Hf6WGa2 (P-62m)

This crystal was derived from Hf6FeGa2 (P-62m) by replacing Fe by W.

VASP relaxed the cell in PBEsol, with PBE PAW potentials (Ga_d, Hf_pv, W_sv), a 450 eV cutoff, Gaussian smearing of 0.1 eV. A copy was also relaxed with the machine-learned potential PET-OMat-S.

Computing times, on virtual CPUs of a shared server
Method | k-points | One run
PBEsol (VASP) | 5×5×9 | 2.4 min on 1 CPU
PET-OMat-S | n/a | under 1 s on 1 CPU
One run is the wall time to compute the 9-atom cell from scratch, at fixed geometry with those k-points, plus any analysis of its bands, orbitals and charges, which differs between methods.

The density of states is a broadened average over interpolated bands, and can be 20% or more from the value at the Fermi level itself.

Property | PBEsol | PET-OMat-S
Formation energy (eV/atom) | −0.213 | −0.193
Volume per atom (Å³) | 19.57 | 20.42
Bulk modulus (GPa) | n/a | 114
Density of states at E_F (states/eV per atom) | 0.71 | n/a

It has no band gap in PBEsol, and the states at the Fermi level are mainly Hf d.

At 0 K, PET-OMat-S finds no imaginary vibration in a supercell of 18 atoms.

The crystal is hexagonal (P-62m). Its primitive cell in POSCAR format:
Hf6WGa2
1.0
7.4484 0 0
-3.7242 6.4505 0
0 0 3.6651
W Ga Hf
1 2 6
Direct
0 0 0
0.3333 0.6667 0.5
0.6667 0.3333 0.5
0.2624 0 0.5
0 0.2624 0.5
0.7376 0.7376 0.5
0.6024 0 0
0 0.6024 0
0.3976 0.3976 0